Relaxed structures: HfTaSe4

Biaxial strain was applied to HfTaSe4 in the (0001) plane. Positive strain is tensile. The atoms and the rest of the lattice relaxed, so that the only stress is the imposed one.

HfTaSe4 (P-3m1), +0.5% biaxial strain in the (0001) plane, relaxed in r2SCAN+D3(BJ) (VASP):
{"group": "P-3m1", "cell": {"a": 3.639, "c": 12.404}, "sites": [["Hf", "1b", 0, 0, 0.5], ["Se", "2d", "1/3", "2/3", 0.1262], ["Se", "2d", "1/3", "2/3", 0.629], ["Ta", "1a", 0, 0, 0]]}

HfTaSe4 (P-3m1), +0.5% biaxial strain in the (0001) plane, relaxed in rev-vdW-DF2 (VASP):
{"group": "P-3m1", "cell": {"a": 3.624, "c": 12.344}, "sites": [["Hf", "1b", 0, 0, 0.5], ["Se", "2d", "1/3", "2/3", 0.1293], ["Se", "2d", "1/3", "2/3", 0.6322], ["Ta", "1a", 0, 0, 0]]}

HfTaSe4 (P-3m1), +1% biaxial strain in the (0001) plane, relaxed in r2SCAN+D3(BJ) (VASP):
{"group": "P-3m1", "cell": {"a": 3.657, "c": 12.376}, "sites": [["Hf", "1b", 0, 0, 0.5], ["Se", "2d", "1/3", "2/3", 0.1258], ["Se", "2d", "1/3", "2/3", 0.6287], ["Ta", "1a", 0, 0, 0]]}

HfTaSe4 (P-3m1), +1% biaxial strain in the (0001) plane, relaxed in rev-vdW-DF2 (VASP):
{"group": "P-3m1", "cell": {"a": 3.642, "c": 12.315}, "sites": [["Hf", "1b", 0, 0, 0.5], ["Se", "2d", "1/3", "2/3", 0.1289], ["Se", "2d", "1/3", "2/3", 0.6319], ["Ta", "1a", 0, 0, 0]]}

HfTaSe4 (P-3m1), +1.5% biaxial strain in the (0001) plane, relaxed in r2SCAN+D3(BJ) (VASP):
{"group": "P-3m1", "cell": {"a": 3.675, "c": 12.347}, "sites": [["Hf", "1b", 0, 0, 0.5], ["Se", "2d", "1/3", "2/3", 0.1255], ["Se", "2d", "1/3", "2/3", 0.6283], ["Ta", "1a", 0, 0, 0]]}

HfTaSe4 (P-3m1), +1.5% biaxial strain in the (0001) plane, relaxed in rev-vdW-DF2 (VASP):
{"group": "P-3m1", "cell": {"a": 3.66, "c": 12.285}, "sites": [["Hf", "1b", 0, 0, 0.5], ["Se", "2d", "1/3", "2/3", 0.1286], ["Se", "2d", "1/3", "2/3", 0.6316], ["Ta", "1a", 0, 0, 0]]}

HfTaSe4 (P-3m1), +1.5% biaxial strain in the (0001) plane, other dimensions held, relaxed in r2SCAN+D3(BJ) (VASP):
{"group": "P-3m1", "cell": {"a": 3.675, "c": 12.431}, "sites": [["Hf", "1b", 0, 0, 0.5], ["Se", "2d", "1/3", "2/3", 0.1247], ["Se", "2d", "1/3", "2/3", 0.6276], ["Ta", "1a", 0, 0, 0]]}

HfTaSe4 (P-3m1), +1.5% biaxial strain in the (0001) plane, other dimensions held, relaxed in rev-vdW-DF2 (VASP):
{"group": "P-3m1", "cell": {"a": 3.66, "c": 12.37}, "sites": [["Hf", "1b", 0, 0, 0.5], ["Se", "2d", "1/3", "2/3", 0.1278], ["Se", "2d", "1/3", "2/3", 0.6307], ["Ta", "1a", 0, 0, 0]]}
